Relaxed structures: Mn3Ge

In Mn3Ge, a fraction x of the Mn atoms was replaced by Cu. Every composition used one cell of 8 atoms with 6 of these sites, and the atoms and the lattice relaxed.

Mn3Ge (P63/mmc), spin-polarized, relaxed in HSE06:
{"group": "P6_3/mmc", "cell": {"a": 5.772, "c": 4.583}, "sites": [["Ge", "2d", "1/3", "2/3", 0.75], ["Mn", "6h", 0.1675, 0.335, 0.25]]}

Mn5CuGe2 (Amm2), spin-polarized, relaxed in PBEsol:
{"group": "Amm2", "cell": {"a": 4.115, "b": 5.149, "c": 8.83}, "sites": [["Cu", "2a", 0, 0, 0.1705], ["Ge", "2a", 0, 0, 0.6655], ["Ge", "2b", 0.5, 0, 0.3323], ["Mn", "2b", 0.5, 0, 0.8345], ["Mn", "4d", 0, 0.2366, 0.921], ["Mn", "4e", 0.5, 0.2465, 0.0776]]}

Mn5CuGe2 (Amm2), spin-polarized, relaxed in HSE06 (doubtful):
{"group": "Amm2", "cell": {"a": 4.572, "b": 5.699, "c": 9.84}, "sites": [["Cu", "2a", 0, 0, 0.1613], ["Ge", "2a", 0, 0, 0.6667], ["Ge", "2b", 0.5, 0, 0.3362], ["Mn", "2b", 0.5, 0, 0.8315], ["Mn", "4d", 0, 0.2485, 0.9147], ["Mn", "4e", 0.5, 0.2457, 0.0874]]}

MnCu2Ge (Cmcm), spin-polarized, relaxed in PBEsol:
{"group": "Cmcm", "cell": {"a": 5.058, "b": 9.467, "c": 4.14}, "sites": [["Cu", "8g", 0.2426, 0.074, 0.75], ["Ge", "4c", 0, 0.3355, 0.75], ["Mn", "4c", 0, 0.1799, 0.25]]}

MnCu2Ge (Cmcm), spin-polarized, relaxed in HSE06:
{"group": "Cmcm", "cell": {"a": 5.336, "b": 9.752, "c": 4.28}, "sites": [["Cu", "8g", 0.2488, 0.079, 0.25], ["Ge", "4c", 0, 0.3397, 0.25], ["Mn", "4c", 0, 0.1708, 0.75]]}

MnCu5Ge2 (Amm2), spin-polarized, not the ground state, relaxed in PBEsol:
{"group": "Amm2", "cell": {"a": 4.15, "b": 5.166, "c": 9.234}, "sites": [["Cu", "2b", 0.5, 0, 0.167], ["Cu", "4d", 0, 0.2453, 0.0799], ["Cu", "4e", 0.5, 0.2461, 0.9217], ["Ge", "2a", 0, 0, 0.3343], ["Ge", "2b", 0.5, 0, 0.6685], ["Mn", "2a", 0, 0, 0.8271]]}

MnCu5Ge2 (Amm2), spin-polarized, not the ground state, relaxed in HSE06:
{"group": "Amm2", "cell": {"a": 4.233, "b": 5.401, "c": 9.355}, "sites": [["Cu", "2a", 0, 0, 0.8371], ["Cu", "4d", 0, 0.2468, 0.5815], ["Cu", "4e", 0.5, 0.2481, 0.4156], ["Ge", "2a", 0, 0, 0.3383], ["Ge", "2b", 0.5, 0, 0.667], ["Mn", "2b", 0.5, 0, 0.1632]]}

Cu3Ge (P63/mmc), relaxed in PBEsol:
{"group": "P6_3/mmc", "cell": {"a": 5.208, "c": 4.164}, "sites": [["Cu", "6h", 0.1645, 0.3291, 0.25], ["Ge", "2d", "1/3", "2/3", 0.75]]}

Cu3Ge (P63/mmc), relaxed in HSE06:
{"group": "P6_3/mmc", "cell": {"a": 5.298, "c": 4.2}, "sites": [["Cu", "6h", 0.1654, 0.3309, 0.25], ["Ge", "2d", "1/3", "2/3", 0.75]]}
